Relaxed structures: Ba2YSbO6

In Ba2YSbO6, one Y atom in 4 was replaced by In, Er or Hf. All runs used one cell of 40 atoms, in which the atoms and the lattice relaxed.

Ba2YSbO6 (Fm-3m), relaxed in PBEsol (our DFT code):
{"group": "Fm-3m", "cell": {"a": 8.398}, "sites": [["Ba", "8c", 0.25, 0.25, 0.25], ["O", "24e", 0, 0, 0.2625], ["Sb", "4b", 0, 0, 0.5], ["Y", "4a", 0, 0, 0]]}

Ba2YSbO6 (Fm-3m), relaxed in SG4 (VASP):
{"group": "Fm-3m", "cell": {"a": 8.397}, "sites": [["Ba", "8c", 0.25, 0.25, 0.25], ["O", "24e", 0, 0, 0.2625], ["Sb", "4b", 0, 0, 0.5], ["Y", "4a", 0, 0, 0]]}

Ba2YSbO6 (Fm-3m), relaxed in HISS (our DFT code):
{"group": "Fm-3m", "cell": {"a": 8.377}, "sites": [["Ba", "8c", 0.25, 0.25, 0.25], ["O", "24e", 0, 0, 0.2649], ["Sb", "4b", 0, 0, 0.5], ["Y", "4a", 0, 0, 0]]}

In substituting for Y in Ba2YSbO6 (Fm-3m), 1 in 4, relaxed in PBEsol (our DFT code):
{"group": "Pm-3m", "cell": {"a": 8.367}, "sites": [["Ba", "8g", 0.2478, 0.2478, 0.2478], ["In", "1a", 0, 0, 0], ["O", "6e", 0, 0, 0.2585], ["O", "6f", 0.2619, 0.5, 0.5], ["O", "12h", 0, 0.2368, 0.5], ["Sb", "1b", 0.5, 0.5, 0.5], ["Sb", "3d", 0, 0, 0.5], ["Y", "3c", 0, 0.5, 0.5]]}

In substituting for Y in Ba2YSbO6 (Fm-3m), 1 in 4, relaxed in SG4 (VASP):
{"group": "Pm-3m", "cell": {"a": 8.367}, "sites": [["Ba", "8g", 0.2479, 0.2479, 0.2479], ["In", "1a", 0, 0, 0], ["O", "6e", 0, 0, 0.2587], ["O", "6f", 0.2619, 0.5, 0.5], ["O", "12h", 0, 0.237, 0.5], ["Sb", "1b", 0.5, 0.5, 0.5], ["Sb", "3d", 0, 0, 0.5], ["Y", "3c", 0, 0.5, 0.5]]}

In substituting for Y in Ba2YSbO6 (Fm-3m), 1 in 4, relaxed in r2SCAN (VASP):
{"group": "Pm-3m", "cell": {"a": 8.401}, "sites": [["Ba", "8g", 0.2479, 0.2479, 0.2479], ["In", "1a", 0, 0, 0], ["O", "6e", 0, 0, 0.2596], ["O", "6f", 0.2632, 0.5, 0.5], ["O", "12h", 0, 0.2356, 0.5], ["Sb", "1b", 0.5, 0.5, 0.5], ["Sb", "3d", 0, 0, 0.5], ["Y", "3c", 0, 0.5, 0.5]]}

In substituting for Y in Ba2YSbO6 (Fm-3m), 1 in 4, relaxed in HSE06 (our DFT code):
{"group": "Pm-3m", "cell": {"a": 8.381}, "sites": [["Ba", "8g", 0.2478, 0.2478, 0.2478], ["In", "1a", 0, 0, 0], ["O", "6e", 0, 0, 0.2597], ["O", "6f", 0.2634, 0.5, 0.5], ["O", "12h", 0, 0.2353, 0.5], ["Sb", "1b", 0.5, 0.5, 0.5], ["Sb", "3d", 0, 0, 0.5], ["Y", "3c", 0, 0.5, 0.5]]}

In substituting for Y in Ba2YSbO6 (Fm-3m), 1 in 4, relaxed in HISS (our DFT code):
{"group": "Pm-3m", "cell": {"a": 8.341}, "sites": [["Ba", "8g", 0.2479, 0.2479, 0.2479], ["In", "1a", 0, 0, 0], ["O", "6e", 0, 0, 0.26], ["O", "6f", 0.2642, 0.5, 0.5], ["O", "12h", 0, 0.2345, 0.5], ["Sb", "1b", 0.5, 0.5, 0.5], ["Sb", "3d", 0, 0, 0.5], ["Y", "3c", 0, 0.5, 0.5]]}

Er substituting for Y in Ba2YSbO6 (Fm-3m), 1 in 4, spin-polarized, relaxed in PBEsol (our DFT code):
{"group": "Pm-3m", "cell": {"a": 8.394}, "sites": [["Ba", "8g", 0.2497, 0.2497, 0.2497], ["Er", "1a", 0, 0, 0], ["O", "6e", 0, 0, 0.2619], ["O", "6f", 0.2625, 0.5, 0.5], ["O", "12h", 0, 0.2374, 0.5], ["Sb", "1b", 0.5, 0.5, 0.5], ["Sb", "3d", 0, 0, 0.5], ["Y", "3c", 0, 0.5, 0.5]]}

Er substituting for Y in Ba2YSbO6 (Fm-3m), 1 in 4, spin-polarized, relaxed in r2SCAN (VASP):
{"group": "Pm-3m", "cell": {"a": 8.427}, "sites": [["Ba", "8g", 0.2496, 0.2496, 0.2496], ["Er", "1a", 0, 0, 0], ["O", "6e", 0, 0, 0.263], ["O", "6f", 0.2637, 0.5, 0.5], ["O", "12h", 0, 0.2361, 0.5], ["Sb", "1b", 0.5, 0.5, 0.5], ["Sb", "3d", 0, 0, 0.5], ["Y", "3c", 0, 0.5, 0.5]]}

Hf substituting for Y in Ba2YSbO6 (Fm-3m), 1 in 4, spin-polarized, relaxed in PBEsol (our DFT code):
{"group": "Pm-3m", "cell": {"a": 8.398}, "sites": [["Ba", "8g", 0.2502, 0.2502, 0.2502], ["Hf", "1a", 0, 0, 0], ["O", "6e", 0, 0, 0.2488], ["O", "6f", 0.2627, 0.5, 0.5], ["O", "12h", 0, 0.2392, 0.5], ["Sb", "1b", 0.5, 0.5, 0.5], ["Sb", "3d", 0, 0, 0.5], ["Y", "3c", 0, 0.5, 0.5]]}

Hf substituting for Y in Ba2YSbO6 (Fm-3m), 1 in 4, spin-polarized, relaxed in r2SCAN (VASP):
{"group": "Pm-3m", "cell": {"a": 8.427}, "sites": [["Ba", "8g", 0.25, 0.25, 0.25], ["Hf", "1a", 0, 0, 0], ["O", "6e", 0, 0, 0.2488], ["O", "6f", 0.2639, 0.5, 0.5], ["O", "12h", 0, 0.2379, 0.5], ["Sb", "1b", 0.5, 0.5, 0.5], ["Sb", "3d", 0, 0, 0.5], ["Y", "3c", 0, 0.5, 0.5]]}
